Relaxed structures: CoNi3Si4

A uniaxial stress strained CoNi3Si4 along [0001]. Positive strain is tensile. Indices refer to the conventional cell of the ordered crystal (R3). On the cubic axes of the simpler crystal in which Co and Ni aren't told apart, [0001] is of the type <111>. The atoms and the rest of the lattice relaxed, so that the only stress is the imposed one.

CoNi3Si4 (R3), -1% uniaxial strain along [0001], relaxed in PBEsol:
{"group": "R3", "cell": {"a": 6.312, "c": 7.57}, "sites": [["Co", "3a", 0, 0, 0.6499], ["Ni", "9b", 0.0329, 0.7677, 0.1175], ["Si", "3a", 0, 0, 0.3482], ["Si", "9b", 0.1025, 0.3959, 0.5498]]}

CoNi3Si4 (R3), +1% uniaxial strain along [0001], relaxed in PBEsol:
{"group": "R3", "cell": {"a": 6.271, "c": 7.723}, "sites": [["Co", "3a", 0, 0, 0.351], ["Ni", "9b", 0.1025, 0.6992, 0.5495], ["Si", "3a", 0, 0, 0.6508], ["Si", "9b", 0.0404, 0.27, 0.1165]]}

CoNi3Si4 (R3), +2% uniaxial strain along [0001], relaxed in PBEsol:
{"group": "R3", "cell": {"a": 6.252, "c": 7.799}, "sites": [["Co", "3a", 0, 0, 0.3513], ["Ni", "9b", 0.103, 0.699, 0.5497], ["Si", "3a", 0, 0, 0.6505], ["Si", "9b", 0.0406, 0.2697, 0.1163]]}

CoNi3Si4 (R3), +2% uniaxial strain along [0001], other dimensions held, relaxed in PBEsol:
{"group": "R3", "cell": {"a": 6.291, "c": 7.799}, "sites": [["Co", "3a", 0, 0, 0.3515], ["Ni", "9b", 0.1026, 0.6987, 0.5495], ["Si", "3a", 0, 0, 0.6507], ["Si", "9b", 0.0407, 0.2699, 0.1164]]}
